Relaxed structures: YCuW2O8

In YCuW2O8, every W atom was replaced by Mo or Te. Each began in the structure of YCuW2O8, and the atoms and the lattice relaxed within its symmetry.

YCuW2O8 (P-1), relaxed in PBEsol (our DFT code):
{"group": "P-1", "cell": {"a": 4.993, "b": 5.982, "c": 6.033, "alpha": 109.45, "beta": 91.91, "gamma": 113.24}, "sites": [["Cu", "1f", 0.5, 0, 0.5], ["O", "2i", 0.0079, 0.2532, 0.7864], ["O", "2i", 0.0303, 0.6934, 0.6689], ["O", "2i", 0.4599, 0.296, 0.5246], ["O", "2i", 0.4887, 0.2641, 0.072], ["W", "2i", 0.2447, 0.4812, 0.6705], ["Y", "1a", 0, 0, 0]]}

YCuW2O8 (P-1), relaxed in SOGGA (VASP):
{"group": "P-1", "cell": {"a": 4.991, "b": 5.997, "c": 5.999, "alpha": 109.37, "beta": 91.72, "gamma": 113.63}, "sites": [["Cu", "1f", 0.5, 0, 0.5], ["O", "2i", 0.0029, 0.2499, 0.7847], ["O", "2i", 0.0308, 0.6938, 0.6698], ["O", "2i", 0.4607, 0.2963, 0.5242], ["O", "2i", 0.4887, 0.264, 0.0679], ["W", "2i", 0.2446, 0.4819, 0.6704], ["Y", "1a", 0, 0, 0]]}

YCuW2O8 (P-1), relaxed in HSE06 (our DFT code):
{"group": "P-1", "cell": {"a": 5.022, "b": 6.02, "c": 6.069, "alpha": 109.61, "beta": 91.9, "gamma": 113.12}, "sites": [["Cu", "1f", 0.5, 0, 0.5], ["O", "2i", 0.022, 0.2608, 0.7894], ["O", "2i", 0.0293, 0.6908, 0.668], ["O", "2i", 0.4573, 0.2984, 0.5249], ["O", "2i", 0.4896, 0.2636, 0.0791], ["W", "2i", 0.246, 0.4821, 0.6691], ["Y", "1a", 0, 0, 0]]}

YCuMo2O8 (P-1), relaxed in PBEsol (our DFT code):
{"group": "P-1", "cell": {"a": 4.952, "b": 5.989, "c": 6.004, "alpha": 110.09, "beta": 92.53, "gamma": 113.03}, "sites": [["Cu", "1f", 0.5, 0, 0.5], ["Mo", "2i", 0.2388, 0.472, 0.6723], ["O", "2i", 0.0071, 0.7515, 0.2171], ["O", "2i", 0.037, 0.6959, 0.6703], ["O", "2i", 0.4504, 0.2908, 0.5211], ["O", "2i", 0.4905, 0.2697, 0.0685], ["Y", "1a", 0, 0, 0]]}

YCuMo2O8 (P-1), relaxed in SOGGA (VASP):
{"group": "P-1", "cell": {"a": 4.939, "b": 5.963, "c": 6.001, "alpha": 110.11, "beta": 113.31, "gamma": 92.46}, "sites": [["Cu", "1e", 0.5, 0.5, 0], ["Mo", "2i", 0.2385, 0.6726, 0.4716], ["O", "2i", 0.0119, 0.2191, 0.7543], ["O", "2i", 0.0383, 0.6714, 0.6958], ["O", "2i", 0.4499, 0.5194, 0.2908], ["O", "2i", 0.4908, 0.0644, 0.2708], ["Y", "1a", 0, 0, 0]]}

YCuMo2O8 (P-1), relaxed in HSE06 (our DFT code):
{"group": "P-1", "cell": {"a": 5.004, "b": 6.019, "c": 6.059, "alpha": 110.41, "beta": 92.82, "gamma": 112.63}, "sites": [["Cu", "1f", 0.5, 0, 0.5], ["Mo", "2i", 0.239, 0.472, 0.6713], ["O", "2i", 0.013, 0.2618, 0.7911], ["O", "2i", 0.0339, 0.6933, 0.6684], ["O", "2i", 0.4435, 0.2923, 0.5245], ["O", "2i", 0.4911, 0.267, 0.0796], ["Y", "1a", 0, 0, 0]]}

YCuTe2O8 (P-1), relaxed in SOGGA (VASP):
{"group": "P-1", "cell": {"a": 5.06, "b": 5.533, "c": 6.141, "alpha": 65.52, "beta": 68.19, "gamma": 83.88}, "sites": [["Cu", "1e", 0.5, 0.5, 0], ["O", "2i", 0.1633, 0.5356, 0.2757], ["O", "2i", 0.2011, 0.015, 0.2699], ["O", "2i", 0.2705, 0.7343, 0.7912], ["O", "2i", 0.3565, 0.3031, 0.6795], ["Te", "2i", 0.227, 0.68, 0.5206], ["Y", "1a", 0, 0, 0]]}

YCuTe2O8 (P-1), relaxed in r2SCAN (our DFT code):
{"group": "P-1", "cell": {"a": 5.065, "b": 5.868, "c": 5.997, "alpha": 70.84, "beta": 67.25, "gamma": 88.25}, "sites": [["Cu", "1e", 0.5, 0.5, 0], ["O", "2i", 0.1696, 0.4806, 0.2965], ["O", "2i", 0.2192, 0.9465, 0.2702], ["O", "2i", 0.2541, 0.7641, 0.7707], ["O", "2i", 0.3436, 0.3298, 0.6928], ["Te", "2i", 0.2383, 0.6648, 0.5131], ["Y", "1a", 0, 0, 0]]}

YCuTe2O8 (P-1), held on the lattice of YCuW2O8, relaxed in PBEsol (our DFT code):
{"group": "P-1", "cell": {"a": 4.992, "b": 5.982, "c": 6.033, "alpha": 109.45, "beta": 91.91, "gamma": 113.23}, "sites": [["Cu", "1f", 0.5, 0, 0.5], ["O", "2i", 0.0166, 0.7693, 0.2353], ["O", "2i", 0.0314, 0.6998, 0.6687], ["O", "2i", 0.4761, 0.2956, 0.5116], ["O", "2i", 0.4874, 0.261, 0.0507], ["Te", "2i", 0.2497, 0.487, 0.6704], ["Y", "1a", 0, 0, 0]]}

YCuTe2O8 (P-1), held on the lattice of YCuW2O8, relaxed in SOGGA (VASP):
{"group": "P-1", "cell": {"a": 4.991, "b": 5.996, "c": 6.0, "alpha": 109.36, "beta": 91.7, "gamma": 113.63}, "sites": [["Cu", "1f", 0.5, 0, 0.5], ["O", "2i", 0.0217, 0.772, 0.2367], ["O", "2i", 0.0314, 0.6994, 0.6687], ["O", "2i", 0.4754, 0.2956, 0.511], ["O", "2i", 0.4876, 0.261, 0.0481], ["Te", "2i", 0.249, 0.487, 0.6701], ["Y", "1a", 0, 0, 0]]}

YCuTe2O8 (P-1), held on the lattice of YCuW2O8, relaxed in r2SCAN (our DFT code):
{"group": "P-1", "cell": {"a": 4.999, "b": 6.013, "c": 6.038, "alpha": 109.63, "beta": 91.91, "gamma": 113.14}, "sites": [["Cu", "1f", 0.5, 0, 0.5], ["O", "2i", 0.0037, 0.7636, 0.2345], ["O", "2i", 0.0288, 0.696, 0.6672], ["O", "2i", 0.4785, 0.2992, 0.5146], ["O", "2i", 0.49, 0.2605, 0.0572], ["Te", "2i", 0.2506, 0.4873, 0.6666], ["Y", "1a", 0, 0, 0]]}

YCuTe2O8 (P-1), held on the lattice of YCuW2O8, relaxed in HSE06 (our DFT code):
{"group": "P-1", "cell": {"a": 5.022, "b": 6.019, "c": 6.067, "alpha": 109.6, "beta": 91.9, "gamma": 113.1}, "sites": [["Cu", "1f", 0.5, 0, 0.5], ["O", "2i", 0.0158, 0.2449, 0.7692], ["O", "2i", 0.0261, 0.6937, 0.6643], ["O", "2i", 0.4853, 0.3069, 0.5217], ["O", "2i", 0.488, 0.2561, 0.0704], ["Te", "2i", 0.2528, 0.4892, 0.6607], ["Y", "1a", 0, 0, 0]]}
